Relaxed structures: BaPdSbO6

One point defect at a time was put into BaPdSbO6: O vacancy; Pd interstitial; H interstitial. The perfect cell has 27 atoms. Its lattice was held, and the atoms relaxed.

BaPdSbO6 (P312), relaxed in r2SCAN:
{"group": "P312", "cell": {"a": 5.254, "c": 5.84}, "sites": [["Ba", "1a", 0, 0, 0], ["O", "6l", 0.3816, 0.002, 0.3087], ["Pd", "1f", "2/3", "1/3", 0.5], ["Sb", "1d", "1/3", "2/3", 0.5]]}

BaPdSbO6 (P312), relaxed in r2SCAN+rVV10:
{"group": "P312", "cell": {"a": 5.24, "c": 5.795}, "sites": [["Ba", "1a", 0, 0, 0], ["O", "6l", 0.3815, 0.0024, 0.3073], ["Pd", "1f", "2/3", "1/3", 0.5], ["Sb", "1d", "1/3", "2/3", 0.5]]}

A neutral O vacancy in BaPdSbO6 (P312), 27-atom cell, relaxed in r2SCAN:
26
Lattice="2.627 4.55 -5.8398 2.627 -4.55 -5.8398 -5.2539 0 -5.8398" pbc="T T T"
O 1.965 -0.016 -13.493
O -0.981 -1.71 -13.428
Ba -2.61 -4.507 -11.678
Ba 0.015 -0.183 -11.639
O -2.199 0.007 -9.989
O 0.861 1.704 -10.013
O -1.55 -2.817 -9.901
O -1.7 2.822 -9.878
O 0.981 -1.622 -9.769
O 3.315 0 -9.842
Sb 2.444 1.513 -8.947
Sb 0.059 -3.061 -8.753
Pd -2.489 -1.485 -8.811
Pd -0.049 3.044 -8.801
Pd 2.639 -1.484 -8.685
Sb -2.668 1.524 -8.711
O -0.974 1.662 -7.696
O 1.663 2.853 -7.732
O 1.634 -2.773 -7.567
O -1.019 -1.776 -7.612
O -3.227 -0.053 -7.637
O 2.151 0.139 -7.572
Ba 0.073 0.01 -5.832
O 1.047 -1.8 -3.974
O -1.946 -0.002 -4.047
O 0.915 1.725 -3.955

A neutral O vacancy in BaPdSbO6 (P312), 27-atom cell, relaxed in PBEsol:
26
Lattice="2.6267 4.5495 -5.7691 2.6267 -4.5495 -5.7691 -5.2533 0 -5.7691" pbc="T T T"
O -0.983 -1.7 -13.253
O 1.957 -0.042 -13.315
Ba -2.595 -4.502 -11.538
Ba 0.006 -0.182 -11.488
O -2.239 0.004 -9.917
O 0.868 1.707 -9.909
O -1.547 -2.808 -9.801
O -1.684 2.829 -9.784
O 3.336 -0.007 -9.722
O 0.976 -1.599 -9.641
Sb 2.461 1.52 -8.833
Pd -2.483 -1.482 -8.708
Pd -0.043 3.035 -8.701
Sb 0.062 -3.07 -8.637
Pd 2.637 -1.474 -8.569
Sb -2.672 1.523 -8.62
O -0.96 1.65 -7.607
O 1.657 2.868 -7.625
O -1.058 -1.804 -7.481
O -3.221 -0.063 -7.531
O 2.146 0.135 -7.456
O 1.643 -2.765 -7.449
Ba 0.075 0.012 -5.761
O 1.064 -1.787 -3.952
O -1.939 -0.015 -4.013
O 0.887 1.729 -3.917

A neutral O vacancy in BaPdSbO6 (P312), 27-atom cell, relaxed in r2SCAN+rVV10:
26
Lattice="2.6202 4.5384 -5.7952 2.6202 -4.5384 -5.7952 -5.2404 0 -5.7952" pbc="T T T"
O 1.953 -0.025 -13.387
O -0.975 -1.714 -13.316
Ba -2.599 -4.493 -11.59
Ba -0.008 -0.156 -11.558
O -2.216 -0.001 -9.935
O 0.871 1.702 -9.947
O -1.54 -2.807 -9.837
O 3.321 -0.002 -9.764
O -1.692 2.806 -9.822
O 0.968 -1.592 -9.681
Sb 2.45 1.514 -8.875
Sb 0.06 -3.053 -8.683
Pd -2.484 -1.485 -8.742
Sb -2.664 1.514 -8.652
Pd -0.046 3.033 -8.74
Pd 2.632 -1.475 -8.609
O 1.662 2.855 -7.67
O -3.218 -0.057 -7.569
O -0.963 1.642 -7.647
O 1.624 -2.757 -7.49
O -1.038 -1.794 -7.528
O 2.17 0.15 -7.489
Ba 0.077 0.001 -5.794
O 1.051 -1.793 -3.961
O -1.936 0 -4.025
O 0.896 1.718 -3.926

A neutral Pd interstitial in BaPdSbO6 (P312), 27-atom cell, relaxed in r2SCAN:
28
Lattice="2.627 4.55 -5.8398 2.627 -4.55 -5.8398 -5.2539 0 -5.8398" pbc="T T T"
Pd 0.066 -0.034 -14.582
O -0.844 -1.533 -13.573
O -0.845 1.484 -13.565
O 2 -0.018 -13.409
Ba 0.119 -0.052 -11.426
O 1.073 -1.799 -9.892
O -1.916 -0.068 -9.879
O 3.385 -0.018 -9.914
O 0.999 1.752 -9.908
O -1.651 -3.066 -9.758
O -1.651 3.017 -9.75
Pd 2.692 -1.531 -8.782
Sb 2.604 1.51 -8.802
Sb 0.155 -3.04 -8.682
Pd -2.561 -1.572 -8.742
Sb -2.561 1.398 -8.742
Pd 0.067 3.019 -8.702
O -0.886 -1.726 -7.668
O 1.968 -0.01 -7.737
O -0.954 1.644 -7.659
O 1.759 -2.798 -7.575
O -3.206 -0.068 -7.604
O 1.685 2.751 -7.591
Ba 0.066 -0.022 -5.822
O 1.017 -1.726 -3.975
O 1.086 1.644 -3.985
O -1.837 -0.01 -3.906
Ba 0.012 -0.052 -0.218

A neutral Pd interstitial in BaPdSbO6 (P312), 27-atom cell, relaxed in PBEsol:
28
Lattice="2.6267 4.5495 -5.7691 2.6267 -4.5495 -5.7691 -5.2533 0 -5.7691" pbc="T T T"
Pd 0.066 -0.03 -14.405
O -0.851 -1.514 -13.4
O -0.828 1.485 -13.387
O 1.988 -0.032 -13.233
Ba 0.118 -0.052 -11.278
O 1.087 -1.796 -9.793
O -1.918 -0.082 -9.778
O 3.396 -0.032 -9.808
O 0.988 1.758 -9.806
O -1.667 -3.065 -9.654
O -1.644 3.036 -9.641
Pd 2.696 -1.529 -8.676
Sb 2.602 1.51 -8.696
Sb 0.156 -3.039 -8.576
Pd -2.561 -1.576 -8.636
Sb -2.561 1.395 -8.636
Pd 0.062 3.02 -8.596
O -0.892 -1.716 -7.563
O 1.964 -0.02 -7.631
O -0.942 1.645 -7.553
O 1.77 -2.791 -7.465
O -3.204 -0.082 -7.494
O 1.671 2.753 -7.479
Ba 0.066 -0.023 -5.751
O 1.023 -1.716 -3.94
O -1.833 -0.02 -3.872
O 1.073 1.645 -3.949
Ba 0.013 -0.052 -0.225

A neutral Pd interstitial in BaPdSbO6 (P312), 27-atom cell, relaxed in r2SCAN+rVV10:
28
Lattice="2.6202 4.5384 -5.7952 2.6202 -4.5384 -5.7952 -5.2404 0 -5.7952" pbc="T T T"
Pd 0.065 -0.034 -14.47
O -0.844 -1.529 -13.461
O -0.844 1.481 -13.452
O 1.997 -0.018 -13.294
Ba 0.118 -0.052 -11.34
O 3.375 -0.018 -9.851
O 1.074 -1.799 -9.829
O -1.913 -0.071 -9.813
O 0.994 1.753 -9.843
O -1.646 -3.057 -9.693
O -1.645 3.009 -9.684
Pd -2.555 -1.568 -8.675
Pd 2.685 -1.527 -8.717
Sb -2.555 1.394 -8.675
Sb 2.596 1.506 -8.736
Sb 0.155 -3.032 -8.614
Pd 0.066 3.011 -8.633
O 1.959 -0.012 -7.675
O -0.885 -1.718 -7.602
O -0.951 1.64 -7.592
O 1.757 -2.785 -7.506
O -3.197 -0.071 -7.537
O 1.677 2.74 -7.521
Ba 0.065 -0.02 -5.777
O 1.016 -1.718 -3.952
O 1.082 1.64 -3.963
O -1.828 -0.012 -3.88
Ba 0.013 -0.052 -0.214

A neutral H interstitial in BaPdSbO6 (P312), 27-atom cell, relaxed in r2SCAN:
28
Lattice="2.627 4.55 -5.8398 2.627 -4.55 -5.8398 -5.2539 0 -5.8398" pbc="T T T"
O -1.008 -1.829 -13.467
O 1.991 -0.043 -13.514
O -0.955 1.631 -13.504
Ba 0.006 -0.104 -11.703
O -1.609 -2.918 -9.885
O 1.027 -1.815 -9.918
O -1.984 -0.071 -9.914
O 3.271 -0.092 -9.857
O -1.613 2.762 -9.864
O 0.977 1.595 -9.841
Sb 0.063 -3.185 -8.866
Pd -2.656 -1.593 -8.822
Pd 2.649 -1.604 -8.763
Sb -2.607 1.437 -8.766
Pd 0.009 2.928 -8.753
Sb 2.622 1.412 -8.725
H -0.437 -0.807 -8.3
O -0.863 -1.548 -7.82
O 1.64 -2.936 -7.692
O -3.322 -0.1 -7.72
O 1.945 -0.118 -7.647
O -0.976 1.603 -7.64
O 1.631 2.728 -7.622
Ba 2.622 4.464 -5.848
Ba 0.121 0.028 -5.721
O -1.945 -0.163 -4.087
O 1.033 1.698 -4.051
O 0.995 -1.841 -4.042

A neutral H interstitial in BaPdSbO6 (P312), 27-atom cell, relaxed in PBEsol:
28
Lattice="2.6267 4.5495 -5.7691 2.6267 -4.5495 -5.7691 -5.2533 0 -5.7691" pbc="T T T"
O -1.016 -1.817 -13.284
O 1.989 -0.063 -13.334
O -0.94 1.634 -13.325
Ba 0.005 -0.103 -11.564
O -1.624 -2.921 -9.775
O 1.027 -1.798 -9.805
O -1.967 -0.081 -9.801
O -1.606 2.77 -9.758
O 3.281 -0.106 -9.748
O 0.965 1.592 -9.736
Sb 0.063 -3.188 -8.758
Pd -2.651 -1.591 -8.713
Pd 2.643 -1.605 -8.652
Sb -2.607 1.439 -8.655
Sb 2.625 1.411 -8.621
Pd 0.01 2.925 -8.648
H -0.443 -0.795 -8.241
O -0.873 -1.528 -7.72
O 1.648 -2.935 -7.578
O -3.329 -0.112 -7.612
O 1.936 -0.128 -7.541
O -0.96 1.606 -7.53
O 1.626 2.739 -7.518
Ba 2.62 4.459 -5.775
Ba 0.121 0.023 -5.65
O -1.94 -0.175 -4.054
O 1.004 -1.834 -4.009
O 1.019 1.696 -4.012

A neutral H interstitial in BaPdSbO6 (P312), 27-atom cell, relaxed in r2SCAN+rVV10:
28
Lattice="2.6202 4.5384 -5.7952 2.6202 -4.5384 -5.7952 -5.2404 0 -5.7952" pbc="T T T"
O -1.008 -1.824 -13.352
O 1.985 -0.043 -13.401
O -0.948 1.626 -13.393
Ba 0.007 -0.104 -11.613
O 1.028 -1.811 -9.852
O -1.607 -2.911 -9.82
O -1.981 -0.07 -9.849
O 3.265 -0.094 -9.788
O 0.97 1.586 -9.769
O -1.608 2.759 -9.793
Sb 0.062 -3.177 -8.8
Pd -2.648 -1.588 -8.757
Pd 2.641 -1.6 -8.695
Sb -2.601 1.434 -8.697
Sb 2.616 1.408 -8.657
Pd 0.008 2.92 -8.684
H -0.431 -0.798 -8.241
O -0.859 -1.539 -7.759
O -3.32 -0.103 -7.657
O 1.637 -2.929 -7.625
O 1.939 -0.12 -7.58
O -0.972 1.596 -7.571
O 1.626 2.722 -7.553
Ba 2.614 4.452 -5.802
Ba 0.12 0.026 -5.677
O -1.94 -0.168 -4.063
O 0.992 -1.838 -4.02
O 1.032 1.7 -4.03
